Relaxed structures: Ta2W

In Ta2W, every Ta atom was replaced by Ti or Nb. Each began in the structure of Ta2W, and the atoms and the lattice relaxed within its symmetry.

Ta2W (I4/mmm), relaxed in LDA (GPAW):
{"group": "I4/mmm", "cell": {"a": 3.196, "c": 9.682}, "sites": [["Ta", "4e", 0, 0, 0.3385], ["W", "2a", 0, 0, 0]]}

Ta2W (I4/mmm), relaxed in mBEEF (VASP):
{"group": "I4/mmm", "cell": {"a": 3.2, "c": 9.705}, "sites": [["Ta", "4e", 0, 0, 0.3389], ["W", "2a", 0, 0, 0]]}

Ti2W (I4/mmm), relaxed in LDA (GPAW):
{"group": "I4/mmm", "cell": {"a": 3.159, "c": 9.339}, "sites": [["Ti", "4e", 0, 0, 0.3448], ["W", "2a", 0, 0, 0]]}

Nb2W (I4/mmm), relaxed in LDA (GPAW):
{"group": "I4/mmm", "cell": {"a": 3.193, "c": 9.636}, "sites": [["Nb", "4e", 0, 0, 0.337], ["W", "2a", 0, 0, 0]]}

Nb2W (I4/mmm), relaxed in mBEEF (VASP):
{"group": "I4/mmm", "cell": {"a": 3.212, "c": 9.72}, "sites": [["Nb", "4e", 0, 0, 0.3379], ["W", "2a", 0, 0, 0]]}
